Relaxed structures: Sn2Pt2S7Se

Biaxial strain was applied to Sn2Pt2S7Se in the (0001) plane. Positive strain is tensile. The atoms and the rest of the lattice relaxed, so that the only stress is the imposed one.

Sn2Pt2S7Se (P3m1), -0.75% biaxial strain in the (0001) plane, relaxed in PBE+D3(BJ) (VASP):
{"group": "P3m1", "cell": {"a": 3.607, "c": 21.61}, "sites": [["Pt", "1b", "1/3", "2/3", 0.5017], ["Pt", "1b", "1/3", "2/3", 0.9962], ["S", "1a", 0, 0, 0.4466], ["S", "1a", 0, 0, 0.6799], ["S", "1a", 0, 0, 0.9411], ["S", "1c", "2/3", "1/3", 0.0515], ["S", "1c", "2/3", "1/3", 0.3249], ["S", "1c", "2/3", "1/3", 0.5569], ["S", "1c", "2/3", "1/3", 0.8186], ["Se", "1a", 0, 0, 0.1782], ["Sn", "1b", "1/3", "2/3", 0.2552], ["Sn", "1b", "1/3", "2/3", 0.7492]]}

Sn2Pt2S7Se (P3m1), -1.5% biaxial strain in the (0001) plane, relaxed in PBE+D3(BJ) (VASP):
{"group": "P3m1", "cell": {"a": 3.58, "c": 21.837}, "sites": [["Pt", "1b", "1/3", "2/3", 0.5017], ["Pt", "1b", "1/3", "2/3", 0.9964], ["S", "1a", 0, 0, 0.4464], ["S", "1a", 0, 0, 0.68], ["S", "1a", 0, 0, 0.9411], ["S", "1c", "2/3", "1/3", 0.0518], ["S", "1c", "2/3", "1/3", 0.3246], ["S", "1c", "2/3", "1/3", 0.557], ["S", "1c", "2/3", "1/3", 0.8182], ["Se", "1a", 0, 0, 0.1786], ["Sn", "1b", "1/3", "2/3", 0.2553], ["Sn", "1b", "1/3", "2/3", 0.749]]}

Sn2Pt2S7Se (P3m1), -2.25% biaxial strain in the (0001) plane, relaxed in PBE+D3(BJ) (VASP):
{"group": "P3m1", "cell": {"a": 3.553, "c": 22.06}, "sites": [["Pt", "1b", "1/3", "2/3", 0.5016], ["Pt", "1b", "1/3", "2/3", 0.9966], ["S", "1a", 0, 0, 0.4461], ["S", "1a", 0, 0, 0.6804], ["S", "1a", 0, 0, 0.9412], ["S", "1c", "2/3", "1/3", 0.0521], ["S", "1c", "2/3", "1/3", 0.3241], ["S", "1c", "2/3", "1/3", 0.557], ["S", "1c", "2/3", "1/3", 0.818], ["Se", "1a", 0, 0, 0.1787], ["Sn", "1b", "1/3", "2/3", 0.255], ["Sn", "1b", "1/3", "2/3", 0.7491]]}

Sn2Pt2S7Se (P3m1), -2.25% biaxial strain in the (0001) plane, other dimensions held, relaxed in PBE+D3(BJ) (VASP):
{"group": "P3m1", "cell": {"a": 3.553, "c": 21.38}, "sites": [["Pt", "1b", "1/3", "2/3", 0.5018], ["Pt", "1b", "1/3", "2/3", 0.9962], ["S", "1a", 0, 0, 0.4449], ["S", "1a", 0, 0, 0.6785], ["S", "1a", 0, 0, 0.9393], ["S", "1c", "2/3", "1/3", 0.0532], ["S", "1c", "2/3", "1/3", 0.3263], ["S", "1c", "2/3", "1/3", 0.5587], ["S", "1c", "2/3", "1/3", 0.8199], ["Se", "1a", 0, 0, 0.1768], ["Sn", "1b", "1/3", "2/3", 0.2553], ["Sn", "1b", "1/3", "2/3", 0.7492]]}
